Relaxed structures: Ag4CuNiSn2

In Ag4CuNiSn2, every Sn atom was replaced by Ge, In or Sb. Each began in the structure of Ag4CuNiSn2, and the atoms and the lattice relaxed within its symmetry.

Ag4CuNiSn2 (Pmm2), unstable to distortion according to a learned potential, relaxed in r2SCAN:
{"group": "Pmm2", "cell": {"a": 4.609, "b": 5.639, "c": 5.222}, "sites": [["Ag", "2g", 0, 0.2491, 0.8497], ["Ag", "2h", 0.5, 0.2483, 0.1564], ["Cu", "1b", 0, 0.5, 0.3287], ["Ni", "1c", 0.5, 0, 0.6415], ["Sn", "1a", 0, 0, 0.371], ["Sn", "1d", 0.5, 0.5, 0.6468]]}

Ag4CuNiSb2 (Pmm2), unstable to distortion according to a learned potential, relaxed in r2SCAN:
{"group": "Pmm2", "cell": {"a": 4.619, "b": 5.659, "c": 5.342}, "sites": [["Ag", "2g", 0, 0.2486, 0.8553], ["Ag", "2h", 0.5, 0.2487, 0.1522], ["Cu", "1b", 0, 0.5, 0.3171], ["Ni", "1c", 0.5, 0, 0.6441], ["Sb", "1a", 0, 0, 0.3786], ["Sb", "1d", 0.5, 0.5, 0.6453]]}

Ag4CuNiGe2 (Pmm2), held on the lattice of Ag4CuNiSn2, relaxed in PBE:
{"group": "Pmm2", "cell": {"a": 4.653, "b": 5.708, "c": 5.278}, "sites": [["Ag", "2g", 0, 0.2513, 0.8399], ["Ag", "2h", 0.5, 0.2484, 0.1605], ["Cu", "1b", 0, 0.5, 0.3431], ["Ge", "1a", 0, 0, 0.3898], ["Ge", "1d", 0.5, 0.5, 0.6441], ["Ni", "1c", 0.5, 0, 0.6222]]}
